Monoclinic HgPb2ICl3 from first principles

HgPb2ICl3 was derived from HgPb2Br4 (C2/m) by replacing Br by Cl, then replacing 25% of the Cl by I in an ordered pattern.

Structure relaxed by r2SCAN in our DFT code. Also run on that structure: the hybrid HSE06 (VASP). Relaxed separately: PBEsol (our DFT code).

Computing times, on virtual CPUs of a shared AMD EPYC server
Method | k-points | One run
r2SCAN (our DFT code) | 6×4×6 | 2 min on 1 CPU
PBEsol (our DFT code) | 6×4×6 | 67 s on 1 CPU
HISS (our DFT code) | 4×2×4 | 66 s on 2 CPUs
HSE06 (VASP) | 3×2×3 | not given
One run is the wall time to compute the 7-atom cell from scratch, at fixed geometry with those k-points, plus any analysis of its bands, orbitals and charges, which differs between methods. Semilocal runs correct the energies, forces and stresses of HISS (our DFT code) for a coarse k-mesh, and a single run's time leaves them out.

Spin-orbit coupling is left out of the properties listed below, though the crystal holds Hg, I and Pb. The formation energy's elemental references include the I2 molecule.

The crystal is monoclinic (Cm). Its primitive cell in JSON:
{"lattice_angstrom": [[0.0, 4.4286, 0.0], [-3.4222, 0.0, 7.2126], [8.4271, -2.2143, -0.282]], "species": ["I", "Cl", "Cl", "Cl", "Hg", "Pb", "Pb"], "fractional": [[0.1399, 0.7623, 0.2798], [0.8341, 0.1955, 0.6683], [0.355, 0.6319, 0.7101], [0.6593, 0.3696, 0.3185], [0.9986, 0.0337, 0.9972], [0.2378, 0.2461, 0.4756], [0.7753, 0.7609, 0.5505]]}

Property | Method and value
Band gap (eV) | r2SCAN gives 2.10, HSE06 gives 2.36, PBEsol gives 1.51
Formation energy (eV/atom) | r2SCAN gives −1.021, PBEsol gives −0.869
Volume per atom (Å³) | r2SCAN gives 37.84, PBEsol gives 35.71
Bulk modulus (GPa) | PBEsol gives 10

In r2SCAN the gap is direct; the valence edge is mainly Hg s and I p; the conduction edge is mainly Pb p. The machine-learned potential MACE-MPA-0 disagrees on the volume per atom, giving 43.01 Å³. The hybrid HSE06 in our DFT code has no result, as it relaxes the crystal to another structure.

At 0 K, r2SCAN finds a vibration that is very soft or unstable, though the hybrid HISS in our DFT code finds no imaginary vibration at the zone centre.